Crystal record: SnRuN2 (R3m)

SnRuN2 was derived from PbRuN2 (R3m; itself made from InP by substitution) by replacing Pb by Sn.

Method
Structure relaxed by rev-vdW-DF2 in the program VASP.

Computing times, on virtual CPUs of a shared server
Method | k-points | One run
rev-vdW-DF2 (VASP) | 13×13×13 | 2.7 min on 1 CPU
r2SCAN+rVV10 (VASP) | 13×13×13 | 6.1 min on 1 CPU
One run is the wall time to compute the 4-atom cell from scratch, at fixed geometry with those k-points, plus any analysis of its bands, orbitals and charges, which differs between methods.

A machine-learned potential finds that this structure, once disturbed, distorts and gains at least 109 meV per atom. The density of states is a broadened average over interpolated bands, and can be 20% or more from the value at the Fermi level itself. The Fermi velocity is from interpolated bands, which at times puts it 10 to 20% too low.

Properties
Method | Formation energy (eV/atom) | Volume per atom (Å³) | Density of states at E_F (states/eV per atom) | Mean Fermi velocity (10⁵ m/s)
rev-vdW-DF2 | 0.357 | 15.23 | 0.42 | 2.6

It has no band gap in rev-vdW-DF2, and the states at the Fermi level are mainly Ru d.

Stability
In rev-vdW-DF2 it is unstable against its elements.

Structure
data_SnRuN2
_symmetry_space_group_name_H-M 'R3m'
_symmetry_Int_Tables_number 160
_cell_length_a 3.234
_cell_length_b 3.234
_cell_length_c 20.171
_cell_angle_alpha 90
_cell_angle_beta 90
_cell_angle_gamma 120
loop_
_atom_site_label
_atom_site_fract_x
_atom_site_fract_y
_atom_site_fract_z
N1 0 0 0.853
N2 0 0 0.3961
Ru1 0 0 0.4943
Sn1 0 0 0.0065